Relaxed structures: Pb3SnSTe3

A uniaxial stress strained Pb3SnSTe3 along [0001]. Positive strain is tensile. The atoms and the rest of the lattice relaxed, so that the only stress is the imposed one.

Pb3SnSTe3 (R3m), relaxed in HSE06 (our DFT code):
{"group": "R3m", "cell": {"a": 4.478, "c": 44.044}, "sites": [["Pb", "3a", 0, 0, 0.3689], ["Pb", "3a", 0, 0, 0.63], ["Pb", "3a", 0, 0, 0.8747], ["S", "3a", 0, 0, 0.002], ["Sn", "3a", 0, 0, 0.1222], ["Te", "3a", 0, 0, 0.2542], ["Te", "3a", 0, 0, 0.499], ["Te", "3a", 0, 0, 0.749]]}

Pb3SnSTe3 (R3m), relaxed in r2SCAN (our DFT code):
{"group": "R3m", "cell": {"a": 4.49, "c": 44.199}, "sites": [["Pb", "3a", 0, 0, 0.1256], ["Pb", "3a", 0, 0, 0.3703], ["Pb", "3a", 0, 0, 0.6316], ["S", "3a", 0, 0, 0.9975], ["Sn", "3a", 0, 0, 0.8783], ["Te", "3a", 0, 0, 0.2507], ["Te", "3a", 0, 0, 0.5007], ["Te", "3a", 0, 0, 0.7453]]}

Pb3SnSTe3 (R3m), relaxed in AM05 (VASP):
{"group": "R3m", "cell": {"a": 4.441, "c": 43.491}, "sites": [["Pb", "3a", 0, 0, 0.3694], ["Pb", "3a", 0, 0, 0.6313], ["Pb", "3a", 0, 0, 0.8757], ["S", "3a", 0, 0, 0.0009], ["Sn", "3a", 0, 0, 0.1227], ["Te", "3a", 0, 0, 0.2537], ["Te", "3a", 0, 0, 0.4982], ["Te", "3a", 0, 0, 0.7481]]}

Pb3SnSTe3 (R3m), relaxed in r2SCAN+rVV10 (our DFT code):
{"group": "R3m", "cell": {"a": 4.466, "c": 43.667}, "sites": [["Pb", "3a", 0, 0, 0.3693], ["Pb", "3a", 0, 0, 0.631], ["Pb", "3a", 0, 0, 0.8756], ["S", "3a", 0, 0, 0.0011], ["Sn", "3a", 0, 0, 0.1226], ["Te", "3a", 0, 0, 0.2539], ["Te", "3a", 0, 0, 0.4984], ["Te", "3a", 0, 0, 0.7482]]}

Pb3SnSTe3 (R3m), relaxed in LDA (CP2K):
{"group": "R3m", "cell": {"a": 4.38, "c": 42.883}, "sites": [["Pb", "3a", 0, 0, 0.3682], ["Pb", "3a", 0, 0, 0.6305], ["Pb", "3a", 0, 0, 0.8753], ["S", "3a", 0, 0, 0.0018], ["Sn", "3a", 0, 0, 0.122], ["Te", "3a", 0, 0, 0.2547], ["Te", "3a", 0, 0, 0.4994], ["Te", "3a", 0, 0, 0.7481]]}

Pb3SnSTe3 (R3m), -2% uniaxial strain along [0001], relaxed in HSE06 (our DFT code):
{"group": "R3m", "cell": {"a": 4.505, "c": 43.174}, "sites": [["Pb", "3a", 0, 0, 0.1243], ["Pb", "3a", 0, 0, 0.3689], ["Pb", "3a", 0, 0, 0.6304], ["S", "3a", 0, 0, 0.9992], ["Sn", "3a", 0, 0, 0.8772], ["Te", "3a", 0, 0, 0.2519], ["Te", "3a", 0, 0, 0.5018], ["Te", "3a", 0, 0, 0.7464]]}

Pb3SnSTe3 (R3m), -2% uniaxial strain along [0001], relaxed in PBEsol (our DFT code):
{"group": "R3m", "cell": {"a": 4.463, "c": 42.517}, "sites": [["Pb", "3a", 0, 0, 0.3693], ["Pb", "3a", 0, 0, 0.6316], ["Pb", "3a", 0, 0, 0.8759], ["S", "3a", 0, 0, 0.0008], ["Sn", "3a", 0, 0, 0.1227], ["Te", "3a", 0, 0, 0.2538], ["Te", "3a", 0, 0, 0.4982], ["Te", "3a", 0, 0, 0.7478]]}

Pb3SnSTe3 (R3m), -2% uniaxial strain along [0001], relaxed in r2SCAN (our DFT code):
{"group": "R3m", "cell": {"a": 4.52, "c": 43.173}, "sites": [["Pb", "3a", 0, 0, 0.1242], ["Pb", "3a", 0, 0, 0.3688], ["Pb", "3a", 0, 0, 0.6305], ["S", "3a", 0, 0, 0.9991], ["Sn", "3a", 0, 0, 0.8773], ["Te", "3a", 0, 0, 0.252], ["Te", "3a", 0, 0, 0.5018], ["Te", "3a", 0, 0, 0.7463]]}

Pb3SnSTe3 (R3m), -2% uniaxial strain along [0001], relaxed in AM05 (VASP):
{"group": "R3m", "cell": {"a": 4.471, "c": 42.623}, "sites": [["Pb", "3a", 0, 0, 0.3693], ["Pb", "3a", 0, 0, 0.6316], ["Pb", "3a", 0, 0, 0.8759], ["S", "3a", 0, 0, 0.0008], ["Sn", "3a", 0, 0, 0.1227], ["Te", "3a", 0, 0, 0.2538], ["Te", "3a", 0, 0, 0.4981], ["Te", "3a", 0, 0, 0.7479]]}

Pb3SnSTe3 (R3m), -2% uniaxial strain along [0001], relaxed in r2SCAN+rVV10 (our DFT code):
{"group": "R3m", "cell": {"a": 4.496, "c": 42.805}, "sites": [["Pb", "3a", 0, 0, 0.3694], ["Pb", "3a", 0, 0, 0.6314], ["Pb", "3a", 0, 0, 0.8758], ["S", "3a", 0, 0, 0.0008], ["Sn", "3a", 0, 0, 0.1227], ["Te", "3a", 0, 0, 0.2538], ["Te", "3a", 0, 0, 0.4982], ["Te", "3a", 0, 0, 0.7479]]}

Pb3SnSTe3 (R3m), -1% uniaxial strain along [0001], relaxed in HSE06 (our DFT code):
{"group": "R3m", "cell": {"a": 4.49, "c": 43.614}, "sites": [["Pb", "3a", 0, 0, 0.3696], ["Pb", "3a", 0, 0, 0.6309], ["Pb", "3a", 0, 0, 0.8755], ["S", "3a", 0, 0, 0.001], ["Sn", "3a", 0, 0, 0.1227], ["Te", "3a", 0, 0, 0.2537], ["Te", "3a", 0, 0, 0.4984], ["Te", "3a", 0, 0, 0.7483]]}

Pb3SnSTe3 (R3m), -1% uniaxial strain along [0001], relaxed in PBEsol (our DFT code):
{"group": "R3m", "cell": {"a": 4.447, "c": 42.951}, "sites": [["Pb", "3a", 0, 0, 0.3693], ["Pb", "3a", 0, 0, 0.6315], ["Pb", "3a", 0, 0, 0.8759], ["S", "3a", 0, 0, 0.0008], ["Sn", "3a", 0, 0, 0.1227], ["Te", "3a", 0, 0, 0.2538], ["Te", "3a", 0, 0, 0.4982], ["Te", "3a", 0, 0, 0.7479]]}

Pb3SnSTe3 (R3m), -1% uniaxial strain along [0001], relaxed in r2SCAN (our DFT code):
{"group": "R3m", "cell": {"a": 4.505, "c": 43.613}, "sites": [["Pb", "3a", 0, 0, 0.3695], ["Pb", "3a", 0, 0, 0.6311], ["Pb", "3a", 0, 0, 0.8757], ["S", "3a", 0, 0, 0.001], ["Sn", "3a", 0, 0, 0.1227], ["Te", "3a", 0, 0, 0.2537], ["Te", "3a", 0, 0, 0.4983], ["Te", "3a", 0, 0, 0.7481]]}

Pb3SnSTe3 (R3m), -1% uniaxial strain along [0001], relaxed in AM05 (VASP):
{"group": "R3m", "cell": {"a": 4.456, "c": 43.058}, "sites": [["Pb", "3a", 0, 0, 0.3694], ["Pb", "3a", 0, 0, 0.6315], ["Pb", "3a", 0, 0, 0.8758], ["S", "3a", 0, 0, 0.0008], ["Sn", "3a", 0, 0, 0.1227], ["Te", "3a", 0, 0, 0.2537], ["Te", "3a", 0, 0, 0.4981], ["Te", "3a", 0, 0, 0.7479]]}

Pb3SnSTe3 (R3m), -1% uniaxial strain along [0001], relaxed in r2SCAN+rVV10 (our DFT code):
{"group": "R3m", "cell": {"a": 4.481, "c": 43.241}, "sites": [["Pb", "3a", 0, 0, 0.3694], ["Pb", "3a", 0, 0, 0.6313], ["Pb", "3a", 0, 0, 0.8758], ["S", "3a", 0, 0, 0.0009], ["Sn", "3a", 0, 0, 0.1227], ["Te", "3a", 0, 0, 0.2538], ["Te", "3a", 0, 0, 0.4982], ["Te", "3a", 0, 0, 0.748]]}

Pb3SnSTe3 (R3m), +1% uniaxial strain along [0001], relaxed in HSE06 (our DFT code):
{"group": "R3m", "cell": {"a": 4.467, "c": 44.495}, "sites": [["Pb", "3a", 0, 0, 0.3684], ["Pb", "3a", 0, 0, 0.6293], ["Pb", "3a", 0, 0, 0.8741], ["S", "3a", 0, 0, 0.0027], ["Sn", "3a", 0, 0, 0.1218], ["Te", "3a", 0, 0, 0.2546], ["Te", "3a", 0, 0, 0.4994], ["Te", "3a", 0, 0, 0.7496]]}

Pb3SnSTe3 (R3m), +1% uniaxial strain along [0001], relaxed in PBEsol (our DFT code):
{"group": "R3m", "cell": {"a": 4.417, "c": 43.819}, "sites": [["Pb", "3a", 0, 0, 0.3695], ["Pb", "3a", 0, 0, 0.6312], ["Pb", "3a", 0, 0, 0.8757], ["S", "3a", 0, 0, 0.0009], ["Sn", "3a", 0, 0, 0.1227], ["Te", "3a", 0, 0, 0.2537], ["Te", "3a", 0, 0, 0.4982], ["Te", "3a", 0, 0, 0.7481]]}

Pb3SnSTe3 (R3m), +1% uniaxial strain along [0001], relaxed in r2SCAN (our DFT code):
{"group": "R3m", "cell": {"a": 4.483, "c": 44.494}, "sites": [["Pb", "3a", 0, 0, 0.3682], ["Pb", "3a", 0, 0, 0.6294], ["Pb", "3a", 0, 0, 0.874], ["S", "3a", 0, 0, 0.0029], ["Sn", "3a", 0, 0, 0.1215], ["Te", "3a", 0, 0, 0.2549], ["Te", "3a", 0, 0, 0.4995], ["Te", "3a", 0, 0, 0.7496]]}

Pb3SnSTe3 (R3m), +1% uniaxial strain along [0001], relaxed in AM05 (VASP):
{"group": "R3m", "cell": {"a": 4.426, "c": 43.928}, "sites": [["Pb", "3a", 0, 0, 0.3692], ["Pb", "3a", 0, 0, 0.631], ["Pb", "3a", 0, 0, 0.8755], ["S", "3a", 0, 0, 0.0012], ["Sn", "3a", 0, 0, 0.1225], ["Te", "3a", 0, 0, 0.2539], ["Te", "3a", 0, 0, 0.4984], ["Te", "3a", 0, 0, 0.7483]]}

Pb3SnSTe3 (R3m), +1% uniaxial strain along [0001], relaxed in r2SCAN+rVV10 (our DFT code):
{"group": "R3m", "cell": {"a": 4.452, "c": 44.115}, "sites": [["Pb", "3a", 0, 0, 0.1249], ["Pb", "3a", 0, 0, 0.3695], ["Pb", "3a", 0, 0, 0.631], ["S", "3a", 0, 0, 0.9983], ["Sn", "3a", 0, 0, 0.8778], ["Te", "3a", 0, 0, 0.2514], ["Te", "3a", 0, 0, 0.5013], ["Te", "3a", 0, 0, 0.7458]]}

Pb3SnSTe3 (R3m), +2% uniaxial strain along [0001], relaxed in HSE06 (our DFT code):
{"group": "R3m", "cell": {"a": 4.456, "c": 44.936}, "sites": [["Pb", "3a", 0, 0, 0.368], ["Pb", "3a", 0, 0, 0.6288], ["Pb", "3a", 0, 0, 0.8737], ["S", "3a", 0, 0, 0.0032], ["Sn", "3a", 0, 0, 0.1214], ["Te", "3a", 0, 0, 0.255], ["Te", "3a", 0, 0, 0.4998], ["Te", "3a", 0, 0, 0.75]]}

Pb3SnSTe3 (R3m), +2% uniaxial strain along [0001], relaxed in PBEsol (our DFT code):
{"group": "R3m", "cell": {"a": 4.402, "c": 44.253}, "sites": [["Pb", "3a", 0, 0, 0.1244], ["Pb", "3a", 0, 0, 0.369], ["Pb", "3a", 0, 0, 0.6306], ["S", "3a", 0, 0, 0.999], ["Sn", "3a", 0, 0, 0.8773], ["Te", "3a", 0, 0, 0.2518], ["Te", "3a", 0, 0, 0.5017], ["Te", "3a", 0, 0, 0.7463]]}

Pb3SnSTe3 (R3m), +2% uniaxial strain along [0001], relaxed in r2SCAN (our DFT code):
{"group": "R3m", "cell": {"a": 4.472, "c": 44.935}, "sites": [["Pb", "3a", 0, 0, 0.3678], ["Pb", "3a", 0, 0, 0.6289], ["Pb", "3a", 0, 0, 0.8736], ["S", "3a", 0, 0, 0.0034], ["Sn", "3a", 0, 0, 0.1212], ["Te", "3a", 0, 0, 0.2552], ["Te", "3a", 0, 0, 0.4999], ["Te", "3a", 0, 0, 0.75]]}

Pb3SnSTe3 (R3m), +2% uniaxial strain along [0001], relaxed in AM05 (VASP):
{"group": "R3m", "cell": {"a": 4.413, "c": 44.363}, "sites": [["Pb", "3a", 0, 0, 0.3691], ["Pb", "3a", 0, 0, 0.6306], ["Pb", "3a", 0, 0, 0.8752], ["S", "3a", 0, 0, 0.0015], ["Sn", "3a", 0, 0, 0.1224], ["Te", "3a", 0, 0, 0.254], ["Te", "3a", 0, 0, 0.4986], ["Te", "3a", 0, 0, 0.7486]]}

Pb3SnSTe3 (R3m), +2% uniaxial strain along [0001], relaxed in r2SCAN+rVV10 (our DFT code):
{"group": "R3m", "cell": {"a": 4.439, "c": 44.552}, "sites": [["Pb", "3a", 0, 0, 0.3686], ["Pb", "3a", 0, 0, 0.6299], ["Pb", "3a", 0, 0, 0.8746], ["S", "3a", 0, 0, 0.0023], ["Sn", "3a", 0, 0, 0.1219], ["Te", "3a", 0, 0, 0.2545], ["Te", "3a", 0, 0, 0.4991], ["Te", "3a", 0, 0, 0.7491]]}

Pb3SnSTe3 (R3m), +2% uniaxial strain along [0001], relaxed in LDA (CP2K):
{"group": "R3m", "cell": {"a": 4.358, "c": 43.653}, "sites": [["Pb", "3a", 0, 0, 0.3677], ["Pb", "3a", 0, 0, 0.6297], ["Pb", "3a", 0, 0, 0.8745], ["S", "3a", 0, 0, 0.0026], ["Sn", "3a", 0, 0, 0.1215], ["Te", "3a", 0, 0, 0.2551], ["Te", "3a", 0, 0, 0.5], ["Te", "3a", 0, 0, 0.7489]]}

Pb3SnSTe3 (R3m), +2% uniaxial strain along [0001], other dimensions held, relaxed in HSE06 (our DFT code):
{"group": "R3m", "cell": {"a": 4.478, "c": 44.936}, "sites": [["Pb", "3a", 0, 0, 0.3679], ["Pb", "3a", 0, 0, 0.6286], ["Pb", "3a", 0, 0, 0.8735], ["S", "3a", 0, 0, 0.0035], ["Sn", "3a", 0, 0, 0.1213], ["Te", "3a", 0, 0, 0.2551], ["Te", "3a", 0, 0, 0.5], ["Te", "3a", 0, 0, 0.7502]]}

Pb3SnSTe3 (R3m), +2% uniaxial strain along [0001], other dimensions held, relaxed in PBEsol (our DFT code):
{"group": "R3m", "cell": {"a": 4.431, "c": 44.253}, "sites": [["Pb", "3a", 0, 0, 0.3693], ["Pb", "3a", 0, 0, 0.6307], ["Pb", "3a", 0, 0, 0.8754], ["S", "3a", 0, 0, 0.0013], ["Sn", "3a", 0, 0, 0.1225], ["Te", "3a", 0, 0, 0.2538], ["Te", "3a", 0, 0, 0.4985], ["Te", "3a", 0, 0, 0.7484]]}

Pb3SnSTe3 (R3m), +2% uniaxial strain along [0001], other dimensions held, relaxed in r2SCAN (our DFT code):
{"group": "R3m", "cell": {"a": 4.49, "c": 44.935}, "sites": [["Pb", "3a", 0, 0, 0.1266], ["Pb", "3a", 0, 0, 0.3713], ["Pb", "3a", 0, 0, 0.6323], ["S", "3a", 0, 0, 0.9964], ["Sn", "3a", 0, 0, 0.8789], ["Te", "3a", 0, 0, 0.2499], ["Te", "3a", 0, 0, 0.5], ["Te", "3a", 0, 0, 0.7447]]}

Pb3SnSTe3 (R3m), +2% uniaxial strain along [0001], other dimensions held, relaxed in AM05 (VASP):
{"group": "R3m", "cell": {"a": 4.441, "c": 44.363}, "sites": [["Pb", "3a", 0, 0, 0.3687], ["Pb", "3a", 0, 0, 0.6302], ["Pb", "3a", 0, 0, 0.8748], ["S", "3a", 0, 0, 0.002], ["Sn", "3a", 0, 0, 0.1221], ["Te", "3a", 0, 0, 0.2543], ["Te", "3a", 0, 0, 0.4989], ["Te", "3a", 0, 0, 0.749]]}

Pb3SnSTe3 (R3m), +2% uniaxial strain along [0001], other dimensions held, relaxed in r2SCAN+rVV10 (our DFT code):
{"group": "R3m", "cell": {"a": 4.466, "c": 44.552}, "sites": [["Pb", "3a", 0, 0, 0.3683], ["Pb", "3a", 0, 0, 0.6296], ["Pb", "3a", 0, 0, 0.8743], ["S", "3a", 0, 0, 0.0026], ["Sn", "3a", 0, 0, 0.1217], ["Te", "3a", 0, 0, 0.2548], ["Te", "3a", 0, 0, 0.4994], ["Te", "3a", 0, 0, 0.7494]]}
